Relaxed structures: Cd3HgS4

In Cd3HgS4, a fraction x of the S atoms was replaced by Se. Every composition used one cell of 8 atoms with 4 of these sites, and the atoms and the lattice relaxed.

Cd3HgS4 (Amm2), relaxed in r2SCAN (VASP):
{"group": "Amm2", "cell": {"a": 4.174, "b": 8.34, "c": 11.782}, "sites": [["Cd", "2a", 0, 0, 0.0006], ["Cd", "4e", 0.5, 0.2489, 0.2501], ["Hg", "2a", 0, 0, 0.4996], ["S", "2b", 0.5, 0, 0.1248], ["S", "2b", 0.5, 0, 0.6268], ["S", "4d", 0, 0.2481, 0.874]]}

Cd3HgS4 (Amm2), relaxed in MS2 (VASP):
{"group": "Amm2", "cell": {"a": 4.169, "b": 8.338, "c": 11.78}, "sites": [["Cd", "2a", 0, 0, 0.9991], ["Cd", "4e", 0.5, 0.2476, 0.25], ["Hg", "2a", 0, 0, 0.501], ["S", "2b", 0.5, 0, 0.1238], ["S", "2b", 0.5, 0, 0.6277], ["S", "4d", 0, 0.2494, 0.8742]]}

Cd3HgS4 (Amm2), relaxed in HSE12 (VASP):
{"group": "Amm2", "cell": {"a": 4.169, "b": 8.328, "c": 11.772}, "sites": [["Cd", "2a", 0, 0, 0.0004], ["Cd", "4e", 0.5, 0.2491, 0.2501], ["Hg", "2a", 0, 0, 0.4998], ["S", "2b", 0.5, 0, 0.1248], ["S", "2b", 0.5, 0, 0.626], ["S", "4d", 0, 0.2489, 0.8744]]}

Cd3HgSeS3 (Amm2), relaxed in PBEsol (VASP):
{"group": "Amm2", "cell": {"a": 4.182, "b": 8.367, "c": 11.806}, "sites": [["Cd", "2a", 0, 0, 0.0008], ["Cd", "4e", 0.5, 0.2418, 0.2531], ["Hg", "2a", 0, 0, 0.4929], ["S", "2b", 0.5, 0, 0.1242], ["S", "4d", 0, 0.2467, 0.8741], ["Se", "2b", 0.5, 0, 0.6277]]}

Cd3HgSeS3 (Amm2), relaxed in MS2 (VASP):
{"group": "Amm2", "cell": {"a": 4.209, "b": 8.425, "c": 11.9}, "sites": [["Cd", "2a", 0, 0, 0.0002], ["Cd", "4e", 0.5, 0.2424, 0.2529], ["Hg", "2a", 0, 0, 0.4945], ["S", "2b", 0.5, 0, 0.1241], ["S", "4d", 0, 0.2472, 0.8741], ["Se", "2b", 0.5, 0, 0.6272]]}

Cd3HgSeS3 (Amm2), relaxed in WC (SIESTA):
{"group": "Amm2", "cell": {"a": 4.172, "b": 8.322, "c": 11.724}, "sites": [["Cd", "2a", 0, 0, 0.0028], ["Cd", "4e", 0.5, 0.2445, 0.2537], ["Hg", "2a", 0, 0, 0.4905], ["S", "2b", 0.5, 0, 0.1261], ["S", "4d", 0, 0.2449, 0.8742], ["Se", "2b", 0.5, 0, 0.6249]]}

Cd3HgSe2S2 (Amm2), relaxed in PBEsol (VASP):
{"group": "Amm2", "cell": {"a": 4.228, "b": 8.449, "c": 11.941}, "sites": [["Cd", "2a", 0, 0, 0.994], ["Cd", "4e", 0.5, 0.2486, 0.2563], ["Hg", "2a", 0, 0, 0.494], ["S", "4d", 0, 0.2486, 0.8741], ["Se", "2b", 0.5, 0, 0.1245], ["Se", "2b", 0.5, 0, 0.6268]]}

Cd3HgSe2S2 (Amm2), relaxed in MS2 (VASP):
{"group": "Amm2", "cell": {"a": 4.255, "b": 8.503, "c": 12.021}, "sites": [["Cd", "2a", 0, 0, 0.9945], ["Cd", "4e", 0.5, 0.2485, 0.2559], ["Hg", "2a", 0, 0, 0.4952], ["S", "4d", 0, 0.2486, 0.874], ["Se", "2b", 0.5, 0, 0.1245], ["Se", "2b", 0.5, 0, 0.6261]]}

Cd3HgSe2S2 (Amm2), relaxed in HSE06 (VASP):
{"group": "Amm2", "cell": {"a": 4.266, "b": 8.521, "c": 12.053}, "sites": [["Cd", "2a", 0, 0, 0.9942], ["Cd", "4e", 0.5, 0.2486, 0.256], ["Hg", "2a", 0, 0, 0.4946], ["S", "4d", 0, 0.2491, 0.8742], ["Se", "2b", 0.5, 0, 0.1245], ["Se", "2b", 0.5, 0, 0.6263]]}

Cd3HgSe2S2 (Amm2), relaxed in HSE12 (VASP):
{"group": "Amm2", "cell": {"a": 4.257, "b": 8.502, "c": 12.026}, "sites": [["Cd", "2a", 0, 0, 0.9943], ["Cd", "4e", 0.5, 0.2486, 0.2559], ["Hg", "2a", 0, 0, 0.4947], ["S", "4d", 0, 0.2492, 0.8743], ["Se", "2b", 0.5, 0, 0.1245], ["Se", "2b", 0.5, 0, 0.6261]]}

Cd3HgSe2S2 (Amm2), relaxed in WC (SIESTA):
{"group": "Amm2", "cell": {"a": 4.218, "b": 8.404, "c": 11.854}, "sites": [["Cd", "2a", 0, 0, 0.9939], ["Cd", "4e", 0.5, 0.2495, 0.757], ["Hg", "2a", 0, 0, 0.4933], ["S", "4d", 0, 0.2485, 0.8741], ["Se", "2b", 0.5, 0, 0.1252], ["Se", "2b", 0.5, 0, 0.6253]]}

Cd3HgSe3S (Amm2), relaxed in MS2 (VASP):
{"group": "Amm2", "cell": {"a": 4.3, "b": 8.593, "c": 12.137}, "sites": [["Cd", "2a", 0, 0, 0.0012], ["Cd", "4e", 0.5, 0.2428, 0.7471], ["Hg", "2a", 0, 0, 0.5036], ["S", "2b", 0.5, 0, 0.625], ["Se", "2b", 0.5, 0, 0.1268], ["Se", "4d", 0, 0.2494, 0.8746]]}

Cd3HgSe3S (Amm2), relaxed in WC (SIESTA):
{"group": "Amm2", "cell": {"a": 4.263, "b": 8.498, "c": 11.98}, "sites": [["Cd", "2a", 0, 0, 0.9981], ["Cd", "4e", 0.5, 0.2428, 0.7468], ["Hg", "2a", 0, 0, 0.5095], ["S", "2b", 0.5, 0, 0.6256], ["Se", "2b", 0.5, 0, 0.1248], ["Se", "4d", 0, 0.2474, 0.3742]]}

Cd3HgSe4 (Amm2), relaxed in r2SCAN (VASP):
{"group": "Amm2", "cell": {"a": 4.355, "b": 8.7, "c": 12.291}, "sites": [["Cd", "2a", 0, 0, 0.0005], ["Cd", "4e", 0.5, 0.2489, 0.2501], ["Hg", "2a", 0, 0, 0.4997], ["Se", "2b", 0.5, 0, 0.1248], ["Se", "2b", 0.5, 0, 0.6266], ["Se", "4d", 0, 0.2482, 0.8741]]}

Cd3HgSe4 (Amm2), relaxed in MS2 (VASP):
{"group": "Amm2", "cell": {"a": 4.343, "b": 8.68, "c": 12.259}, "sites": [["Cd", "2a", 0, 0, 0.9997], ["Cd", "4e", 0.5, 0.2486, 0.25], ["Hg", "2a", 0, 0, 0.5006], ["Se", "2b", 0.5, 0, 0.1244], ["Se", "2b", 0.5, 0, 0.6266], ["Se", "4d", 0, 0.2495, 0.8745]]}

Cd3HgSe4 (Amm2), relaxed in HSE12 (VASP):
{"group": "Amm2", "cell": {"a": 4.346, "b": 8.681, "c": 12.274}, "sites": [["Cd", "2a", 0, 0, 0.0004], ["Cd", "4e", 0.5, 0.2492, 0.2501], ["Hg", "2a", 0, 0, 0.4999], ["Se", "2b", 0.5, 0, 0.1248], ["Se", "2b", 0.5, 0, 0.6259], ["Se", "4d", 0, 0.249, 0.8744]]}

Cd3HgSe4 (Amm2), relaxed in WC (SIESTA):
{"group": "Amm2", "cell": {"a": 4.311, "b": 8.59, "c": 12.122}, "sites": [["Cd", "2a", 0, 0, 0.9995], ["Cd", "4e", 0.5, 0.2499, 0.2502], ["Hg", "2a", 0, 0, 0.5012], ["Se", "2b", 0.5, 0, 0.1244], ["Se", "2b", 0.5, 0, 0.6259], ["Se", "4d", 0, 0.2496, 0.8743]]}
